Relaxed structures: NbPSe

Films of NbPSe with (001) faces were cut to different thicknesses. Each has the bulk's composition, and bare surfaces. The in-plane lattice was held at the bulk's, and all atoms relaxed.

The (001) surface of NbPSe (Immm), 6.2 Å film, relaxed in PBEsol:
6
Lattice="4.8056 0 0 0 3.4286 0 0 0 18.2591" pbc="T T F"
Se 2.403 1.714 6.63
Nb 0 1.714 7.738
P 1.27 0 9.13
P 3.535 0 9.13
Nb 0 1.714 10.521
Se 2.403 1.714 11.63

The (001) surface of NbPSe (Immm), 12.4 Å film, relaxed in PBEsol:
12
Lattice="4.8056 0 0 0 3.4286 0 0 0 24.4575" pbc="T T F"
Se 2.403 1.714 6.67
Nb 0 1.714 7.755
P 1.246 0 9.148
P 3.559 0 9.148
Nb 0 1.714 10.652
Se 2.403 1.714 11.765
Se 0 0 12.693
Nb 2.403 0 13.806
P 1.156 1.714 15.31
P 3.649 1.714 15.31
Nb 2.403 0 16.702
Se 0 0 17.788

The (001) surface of NbPSe (Immm), 18.6 Å film, relaxed in PBEsol:
18
Lattice="4.8056 0 0 0 3.4286 0 0 0 30.6559" pbc="T T F"
Se 2.403 1.714 6.653
Nb 0 1.714 7.747
P 1.253 0 9.141
P 3.553 0 9.141
Nb 0 1.714 10.633
Se 2.403 1.714 11.766
Se 0 0 12.7
Nb 2.403 0 13.888
P 1.137 1.714 15.328
P 3.669 1.714 15.328
Nb 2.403 0 16.768
Se 0 0 17.956
Se 2.403 1.714 18.89
Nb 0 1.714 20.023
P 1.253 0 21.515
P 3.553 0 21.515
Nb 0 1.714 22.909
Se 2.403 1.714 24.003
